Crystal record: AuInGa2 (P4/mmm)

AuInGa2 was built from AuInSn2 (Cmmm; itself made from In by substitution) by replacing Sn by Ga.

r2SCAN: meta-GGA DFT (our DFT code), gave the structure
HSE06: hybrid DFT (our DFT code), relaxed for itself

Computing times, on virtual CPUs of a shared AMD EPYC server
Method | k-points | One run
r2SCAN (our DFT code) | 11×11×5 | 29 s on 1 CPU
rSCAN (VASP) | 11×11×5 | not given
HSE06 (our DFT code) | 9×9×4 | 61 s on 2 CPUs
One run is the wall time to compute the 4-atom cell from scratch, at fixed geometry with those k-points, plus any analysis of its bands, orbitals and charges, which differs between methods.

A machine-learned potential finds that this structure, once disturbed, distorts and gains at least 11 meV per atom. The plasma energy is the unscreened one, from the bands' slopes on the Fermi surface, which was sampled on a fine grid of its own, and not on the k-mesh. It is not the plasmon's energy, which is shifted by transitions between bands. Among metals that have been measured, Drude fits to optical data mostly come within 10% of such values for simple and noble metals. They are up to about 40% lower for transition metals and their compounds, and lower still for strongly correlated ones. The mean over directions is a root mean square. Spin-orbit coupling can matter with Au: in tests on metals with 5d elements, it lowered the plasma energy by 5% typically and 17% at most. The product ρλ of resistivity and mean free path follows from the Fermi surface alone, which was sampled on a fine grid of its own, and not on the k-mesh. It assumes one mean free path λ for all electrons, and gives neither ρ nor λ by itself. The smaller it is, the less resistivity a thin film's or wire's surfaces add. As a guide to real films it is rough: among metals that have been measured, fits to resistivity against thickness match it for some, and are larger for most, at times tenfold. The mean over directions is a harmonic one. Spin-orbit coupling can matter with Au: in tests on W and Pt, it raised ρλ by 10 to 25%. HSE06 tends to make a metal's bands too wide and its moments too large, so a GGA is often nearer to measurement.

The crystal is tetragonal (P4/mmm). Its primitive cell in extended XYZ format, in Å:
4
Lattice="2.2208 -2.2208 0 2.2208 2.2208 0 0 0 7.9841" pbc="T T T"
In 2.221 0 0
Ga 0 0 5.698
Ga 0 0 2.286
Au 2.221 0 3.992

Formation energy (eV/atom): r2SCAN gives 0.021, HSE06 gives −0.023
Volume per atom (Å³): r2SCAN gives 19.69, HSE06 gives 20.12
Drude plasma energy (mean over directions), in eV: r2SCAN gives 8.82
Resistivity times mean free path, ρλ (mean over directions), in 10⁻¹⁶ Ω m²: r2SCAN gives 8.6

It has no band gap in r2SCAN, and the states at the Fermi level are mainly Ga p and In p. It has none in HSE06 either. VdW-DF2 in the program VASP disagrees on the volume per atom, giving 25.93 Å³.

At 0 K, r2SCAN finds it unstable, with imaginary vibration at the zone centre (down to 27i cm⁻¹), though PBEsol in our DFT code finds no imaginary vibration at the zone centre. In r2SCAN it is unstable against its elements.